Relaxed structures: Y2TiCoSi2

In Y2TiCoSi2, every Co atom was replaced by Ni or Ir. Each began in the structure of Y2TiCoSi2, and the atoms and the lattice relaxed within its symmetry.

Y2TiCoSi2 (P-4m2), spin-polarized, relaxed in PBEsol (VASP):
{"group": "P-4m2", "cell": {"a": 3.904, "c": 7.196}, "sites": [["Co", "1b", 0.5, 0.5, 0], ["Si", "2g", 0, 0.5, 0.7819], ["Ti", "1a", 0, 0, 0], ["Y", "2g", 0, 0.5, 0.3404]]}

Y2TiNiSi2 (P-4m2), spin-polarized, relaxed in PBEsol (VASP):
{"group": "P-4m2", "cell": {"a": 3.948, "c": 7.099}, "sites": [["Ni", "1b", 0.5, 0.5, 0], ["Si", "2g", 0, 0.5, 0.7809], ["Ti", "1a", 0, 0, 0], ["Y", "2g", 0, 0.5, 0.339]]}

Y2TiIrSi2 (P-4m2), spin-polarized, relaxed in PBEsol (VASP):
{"group": "P-4m2", "cell": {"a": 3.939, "c": 7.267}, "sites": [["Ir", "1b", 0.5, 0.5, 0], ["Si", "2g", 0, 0.5, 0.775], ["Ti", "1a", 0, 0, 0], ["Y", "2g", 0, 0.5, 0.3447]]}

Y2TiIrSi2 (P-4m2), spin-polarized, relaxed in OFR2 (VASP):
{"group": "P-4m2", "cell": {"a": 3.962, "c": 7.291}, "sites": [["Ir", "1b", 0.5, 0.5, 0], ["Si", "2g", 0, 0.5, 0.7775], ["Ti", "1a", 0, 0, 0], ["Y", "2g", 0, 0.5, 0.3426]]}

Y2TiIrSi2 (P-4m2), held on the lattice of Y2TiCoSi2, relaxed in r2SCAN (VASP):
{"group": "P-4m2", "cell": {"a": 3.964, "c": 7.253}, "sites": [["Ir", "1b", 0.5, 0.5, 0], ["Si", "2g", 0, 0.5, 0.7747], ["Ti", "1a", 0, 0, 0], ["Y", "2g", 0, 0.5, 0.3436]]}

Y2TiIrSi2 (P-4m2), held on the lattice of Y2TiCoSi2, relaxed in PBEsol (VASP):
{"group": "P-4m2", "cell": {"a": 3.904, "c": 7.197}, "sites": [["Ir", "1b", 0.5, 0.5, 0], ["Si", "2g", 0, 0.5, 0.7719], ["Ti", "1a", 0, 0, 0], ["Y", "2g", 0, 0.5, 0.3467]]}

Y2TiIrSi2 (P-4m2), held on the lattice of Y2TiCoSi2, relaxed in OFR2 (VASP):
{"group": "P-4m2", "cell": {"a": 3.921, "c": 7.237}, "sites": [["Ir", "1b", 0.5, 0.5, 0], ["Si", "2g", 0, 0.5, 0.7726], ["Ti", "1a", 0, 0, 0], ["Y", "2g", 0, 0.5, 0.3454]]}
